Relaxed structures: Ta2WMn

The amount of Cr in Ta2WMn was varied, by putting it in place of one W atom in cells of 32 and 16 atoms. In each cell the atoms and the lattice relaxed.

Ta2WMn (Fm-3m), relaxed in GAM (VASP):
{"group": "Fm-3m", "cell": {"a": 6.312}, "sites": [["Mn", "4b", 0, 0, 0.5], ["Ta", "8c", 0.25, 0.25, 0.25], ["W", "4a", 0, 0, 0]]}

Ta2WMn (Fm-3m), relaxed in WC (GPAW):
{"group": "Fm-3m", "cell": {"a": 6.272}, "sites": [["Mn", "4b", 0, 0, 0.5], ["Ta", "8c", 0.25, 0.25, 0.25], ["W", "4a", 0, 0, 0]]}

Ta2WMn (Fm-3m), relaxed in HSE06 (our DFT code):
{"group": "Fm-3m", "cell": {"a": 6.291}, "sites": [["Mn", "4b", 0, 0, 0.5], ["Ta", "8c", 0.25, 0.25, 0.25], ["W", "4a", 0, 0, 0]]}

Cr substituting for W in Ta2WMn (Fm-3m), 12.5% Cr, relaxed in r2SCAN (our DFT code):
{"group": "Fm-3m", "cell": {"a": 12.545}, "sites": [["Cr", "4a", 0, 0, 0], ["Mn", "8c", 0.25, 0.25, 0.25], ["Mn", "24e", 0, 0, 0.2487], ["Ta", "32f", 0.1232, 0.1232, 0.1232], ["Ta", "32f", 0.1254, 0.1254, 0.3746], ["W", "4b", 0, 0, 0.5], ["W", "24d", 0, 0.25, 0.25]]}

Cr substituting for W in Ta2WMn (Fm-3m), 12.5% Cr, relaxed in PBEsol (our DFT code):
{"group": "Fm-3m", "cell": {"a": 12.473}, "sites": [["Cr", "4a", 0, 0, 0], ["Mn", "8c", 0.25, 0.25, 0.25], ["Mn", "24e", 0, 0, 0.2487], ["Ta", "32f", 0.1233, 0.1233, 0.1233], ["Ta", "32f", 0.1254, 0.1254, 0.3746], ["W", "4b", 0, 0, 0.5], ["W", "24d", 0, 0.25, 0.25]]}

Cr substituting for W in Ta2WMn (Fm-3m), 12.5% Cr, relaxed in GAM (VASP):
{"group": "Fm-3m", "cell": {"a": 12.587}, "sites": [["Cr", "4a", 0, 0, 0], ["Mn", "8c", 0.25, 0.25, 0.25], ["Mn", "24e", 0, 0, 0.2499], ["Ta", "32f", 0.1233, 0.1233, 0.1233], ["Ta", "32f", 0.1253, 0.1253, 0.3747], ["W", "4b", 0, 0, 0.5], ["W", "24d", 0, 0.25, 0.25]]}

Cr substituting for W in Ta2WMn (Fm-3m), 12.5% Cr, relaxed in HSE06 (our DFT code):
{"group": "Fm-3m", "cell": {"a": 12.541}, "sites": [["Cr", "4a", 0, 0, 0], ["Mn", "8c", 0.25, 0.25, 0.25], ["Mn", "24e", 0, 0, 0.2485], ["Ta", "32f", 0.1229, 0.1229, 0.1229], ["Ta", "32f", 0.1255, 0.1255, 0.3745], ["W", "4b", 0, 0, 0.5], ["W", "24d", 0, 0.25, 0.25]]}

Cr substituting for W in Ta2WMn (Fm-3m), 25% Cr, relaxed in r2SCAN (our DFT code):
{"group": "Pm-3m", "cell": {"a": 6.254}, "sites": [["Cr", "1a", 0, 0, 0], ["Mn", "1b", 0.5, 0.5, 0.5], ["Mn", "3d", 0, 0, 0.5], ["Ta", "8g", 0.2473, 0.2473, 0.2473], ["W", "3c", 0, 0.5, 0.5]]}

Cr substituting for W in Ta2WMn (Fm-3m), 25% Cr, relaxed in PBEsol (our DFT code):
{"group": "Pm-3m", "cell": {"a": 6.218}, "sites": [["Cr", "1a", 0, 0, 0], ["Mn", "1b", 0.5, 0.5, 0.5], ["Mn", "3d", 0, 0, 0.5], ["Ta", "8g", 0.2474, 0.2474, 0.2474], ["W", "3c", 0, 0.5, 0.5]]}

Cr substituting for W in Ta2WMn (Fm-3m), 25% Cr, relaxed in GAM (VASP):
{"group": "Pm-3m", "cell": {"a": 6.274}, "sites": [["Cr", "1a", 0, 0, 0], ["Mn", "1b", 0.5, 0.5, 0.5], ["Mn", "3d", 0, 0, 0.5], ["Ta", "8g", 0.2473, 0.2473, 0.2473], ["W", "3c", 0, 0.5, 0.5]]}

Cr substituting for W in Ta2WMn (Fm-3m), 25% Cr, relaxed in WC (GPAW):
{"group": "Pm-3m", "cell": {"a": 6.233}, "sites": [["Cr", "1a", 0, 0, 0], ["Mn", "1b", 0.5, 0.5, 0.5], ["Mn", "3d", 0, 0, 0.5], ["Ta", "8g", 0.2473, 0.2473, 0.2473], ["W", "3c", 0, 0.5, 0.5]]}

Cr substituting for W in Ta2WMn (Fm-3m), 25% Cr, relaxed in HSE06 (our DFT code):
{"group": "Pm-3m", "cell": {"a": 6.25}, "sites": [["Cr", "1a", 0, 0, 0], ["Mn", "1b", 0.5, 0.5, 0.5], ["Mn", "3d", 0, 0, 0.5], ["Ta", "8g", 0.2469, 0.2469, 0.2469], ["W", "3c", 0, 0.5, 0.5]]}
